Computed properties of Mn2Co5Pt (P4/mmm)

Mn2Co5Pt was built from Fe2Co5Ni (P4/mmm; itself made from FeCo3 by substitution) by replacing Fe by Mn, then replacing Ni by Pt.

The geometry is from PBEsol (Quantum ESPRESSO, 45 Ry cutoff) under symmetry constraints. Single-point runs followed with LAK (VASP). Values from the machine-learned potential PET-OMat-S follow a separate relaxation.

Computing times, on virtual CPUs of a shared server
Method | k-points | One run
PBEsol (Quantum ESPRESSO) | 15×15×3 | 12 min on 8 CPUs
LAK (VASP) | 15×15×3 | not given
PET-OMat-S | n/a | under 1 s on 1 CPU
One run is the wall time to compute the 8-atom cell from scratch, at fixed geometry with those k-points, plus any analysis of its bands, orbitals and charges, which differs between methods.

The density of states is a broadened average over interpolated bands, and can be 20% or more from the value at the Fermi level itself. The formation energy's elemental references include antiferromagnetic fcc Mn. The spins were started parallel, and another order may lie lower.

The crystal is tetragonal (P4/mmm). Its primitive cell in POSCAR format:
Mn2Co5Pt
1.0
0 1.7729 -1.7729
0 1.7729 1.7729
13.7738 0 0
Mn Co Pt
2 5 1
Direct
0 0 0.7571
0 0 0.2429
0.5 0.5 0.1216
0 0 0
0.5 0.5 0.8784
0.5 0.5 0.641
0.5 0.5 0.359
0 0 0.5

At 0 K, PET-OMat-S finds no imaginary vibration at the zone centre. In PBEsol it is unstable against its elements.

Property | PBEsol | PET-OMat-S | LAK
Formation energy (eV/atom) | 0.075 | 0.042 | n/a
Spin moment per atom (μB) | 0.58 | n/a | 2.03
Volume per atom (Å³) | 10.82 | 11.40 | n/a
Bulk modulus (GPa) | n/a | 157 | n/a
Density of states at E_F (states/eV per atom) | 1.40 | n/a | 0.67

It has no band gap in PBEsol, and the states at the Fermi level are mainly Co d and Mn d. In GPAW, PBEsol gives a spin moment per atom of 0.44 μB.